Relaxed structures: SnGe

The crystal structure of SnGe was changed from P2/c to NiAs type, zinc blende or wurtzite. The composition was held, and the atoms and the lattice relaxed within each structure's symmetry.

SnGe (P2/c), unstable to distortion according to a learned potential, relaxed in LDA (GPAW):
{"group": "P2/c", "cell": {"a": 2.985, "b": 7.718, "c": 4.075, "beta": 110.69}, "sites": [["Ge", "2e", 0, 0.3938, 0.25], ["Sn", "2f", 0.5, 0.1455, 0.75]]}

SnGe (P63/mmc), relaxed in LDA (GPAW):
{"group": "P6_3/mmc", "cell": {"a": 3.846, "c": 7.119}, "sites": [["Ge", "2c", "1/3", "2/3", 0.25], ["Sn", "2a", 0, 0, 0]]}
